Relaxed structures: InGaSe2

In a sheet of InGaSe2, one In atom in 9 was replaced by Zn, Cd or Pb. All runs used one cell of 36 atoms, in which the atoms and the in-plane lattice relaxed.

Zn substituting for In in a sheet of InGaSe2, 1 in 9, spin-polarized, relaxed in PBE (VASP):
36
Lattice="11.857 0 0 -5.9285 10.2685 0 0 0 18.1185" pbc="T T F"
Se 5.929 1.131 6.464
Se 3.958 4.567 6.479
Se 7.899 4.567 6.479
Se -1.968 7.992 6.464
Se 1.968 7.992 6.464
Se 5.929 7.98 6.479
Se 1.967 1.146 6.619
Se 9.89 1.146 6.619
Se 0 4.553 6.619
Ga 3.993 2.293 7.622
Ga 7.864 2.293 7.622
Ga -2.006 5.734 7.622
Ga 2.006 5.734 7.622
Ga 5.929 5.705 7.607
Ga -3.942 9.087 7.622
Ga 0 9.128 7.612
Ga 3.942 9.087 7.622
Ga 0 2.282 7.819
In 3.975 2.296 10.269
In 7.882 2.296 10.269
In -1.999 5.718 10.269
In 1.999 5.718 10.269
In 5.929 5.705 10.261
In -3.953 9.101 10.269
In 0 9.128 10.271
In 3.953 9.101 10.269
Zn 0 2.282 10.394
Se 1.918 1.175 11.442
Se 9.939 1.175 11.442
Se 0 4.496 11.442
Se 5.929 1.132 11.629
Se 3.962 4.569 11.62
Se 7.895 4.569 11.62
Se -1.969 7.991 11.629
Se 1.969 7.991 11.629
Se 5.929 7.976 11.62

Cd substituting for In in a sheet of InGaSe2, 1 in 9, spin-polarized, relaxed in PBE (VASP):
36
Lattice="11.9061 0 0 -5.9531 10.311 0 0 0 18.1185" pbc="T T F"
Se 5.953 1.137 6.479
Se 3.972 4.585 6.492
Se 7.934 4.585 6.492
Se -1.977 8.024 6.479
Se 1.977 8.024 6.479
Se 5.953 8.015 6.492
Se 2.002 1.136 6.562
Se 9.904 1.136 6.562
Se 0 4.603 6.562
Ga 0 2.291 7.639
Ga 4.004 2.301 7.625
Ga 7.903 2.301 7.625
Ga 5.953 5.728 7.611
Ga -2.01 5.754 7.625
Ga 2.01 5.754 7.625
Ga -3.96 9.13 7.625
Ga 3.96 9.13 7.625
Ga 0 9.165 7.623
Cd 0 2.291 10.339
In 3.986 2.288 10.276
In 7.92 2.288 10.276
In -1.99 5.745 10.276
In 1.99 5.745 10.276
In 5.953 5.728 10.26
In -3.957 9.152 10.276
In 0 9.165 10.283
In 3.957 9.152 10.276
Se 2.028 1.121 11.555
Se 5.953 1.141 11.619
Se 9.878 1.121 11.555
Se 0 4.633 11.555
Se 3.974 4.586 11.595
Se 7.932 4.586 11.595
Se -1.98 8.022 11.619
Se 1.98 8.022 11.619
Se 5.953 8.014 11.595

Pb substituting for In in a sheet of InGaSe2, 1 in 9, spin-polarized, relaxed in PBE (VASP):
36
Lattice="11.9137 0 0 -5.9568 10.3176 0 0 0 18.1185" pbc="T T F"
Se 2.092 1.085 6.437
Se 9.822 1.085 6.437
Se 0 4.708 6.437
Se 5.957 1.145 6.519
Se 3.969 4.585 6.522
Se 7.944 4.585 6.522
Se -1.985 8.025 6.519
Se 1.985 8.025 6.519
Se 5.957 8.027 6.522
Ga 0 2.293 7.305
Ga 3.982 2.286 7.624
Ga 7.932 2.286 7.624
Ga -1.985 5.744 7.624
Ga 1.985 5.744 7.624
Ga 5.957 5.732 7.631
Ga -3.96 9.165 7.624
Ga 0 9.171 7.633
Ga 3.96 9.165 7.624
Pb 0 2.293 10.256
In 3.975 2.284 10.284
In 7.939 2.284 10.284
In -1.98 5.74 10.284
In 1.98 5.74 10.284
In 5.957 5.732 10.283
In -3.962 9.173 10.284
In 0 9.171 10.287
In 3.962 9.173 10.284
Se 5.957 1.146 11.622
Se 3.967 4.583 11.61
Se 7.947 4.583 11.61
Se -1.985 8.025 11.622
Se 1.985 8.025 11.622
Se 5.957 8.03 11.61
Se 2.055 1.106 11.698
Se 9.859 1.106 11.698
Se 0 4.666 11.698
